Orthorhombic Mg2SbP3 from first principles

Mg2SbP3 was derived from Mg2SbN3 (Cmc21) by replacing N by P.

How was it computed?
We optimised the atoms and lattice with plane-wave r2SCAN in VASP, keeping the symmetry. We then ran G0W0@PBEsol (VASP) on the result. For comparison we relaxed it with PBEsol (VASP).

Computing times, on virtual CPUs of a shared Intel Xeon server
Method | k-points | One run
r2SCAN (VASP) | 5×5×5 | 4.7 min on 2 CPUs
PBEsol (VASP) | 5×5×5 | 3.5 min on 1 CPU
DD-r2SCANH (VASP) | 3×3×3 | 2.5 min on 12 CPUs
HSE06 (VASP) | 3×3×3 | 3 min on 16 CPUs
G0W0@PBEsol (VASP) | 2×2×2 | 99 min on 16 CPUs
evGW@r2SCAN (VASP) | 2×2×2 | 33 min on 16 CPUs
One run is the wall time to compute the 12-atom cell from scratch, at fixed geometry with those k-points, plus any analysis of its bands, orbitals and charges, which differs between methods. One run of DD-r2SCANH (VASP) leaves out the run for its permittivity. Semilocal runs correct the energies, forces and stresses of HSE06 (VASP) for a coarse k-mesh, and a single run's time leaves them out.

The G0W0@PBEsol k-mesh misses a band edge, which was reached by a step of 0.46 eV along the r2SCAN bands. Spin-orbit coupling is left out of the properties listed below, though the crystal holds Sb. The formation energy's elemental references include orthorhombic P.

Where are the atoms?
data_Mg2SbP3
_symmetry_space_group_name_H-M 'Cmc21'
_symmetry_Int_Tables_number 36
_cell_length_a 12.434
_cell_length_b 7.159
_cell_length_c 6.713
_cell_angle_alpha 90
_cell_angle_beta 90
_cell_angle_gamma 90
loop_
_atom_site_label
_atom_site_fract_x
_atom_site_fract_y
_atom_site_fract_z
P1 0 0.3331 0.1261
P2 0.3362 0.3228 0.1167
Mg1 0.3319 0.3422 0.4935
Sb1 0 0.667 0.0073

What does the calculation predict?
Property | r2SCAN | G0W0@PBEsol | PBEsol
Band gap (eV) | 1.14 | 1.53 | 0.80
Formation energy (eV/atom) | −0.333 | n/a | −0.195
Volume per atom (Å³) | 24.90 | n/a | 24.78
Bulk modulus (GPa) | 58 | n/a | 56
Harmonic-mean electron mass (m_e) | 0.419 | n/a | 0.388

In r2SCAN the gap is indirect; the valence edge is mainly P p; the conduction edge is mainly P p and Sb s. evGW@r2SCAN tends to overestimate gaps. The self-consistent evGW@r2SCAN in the program VASP gives a band gap of 1.97 eV.

What is known of its stability?
At 0 K, PBEsol finds no imaginary vibration at the zone centre.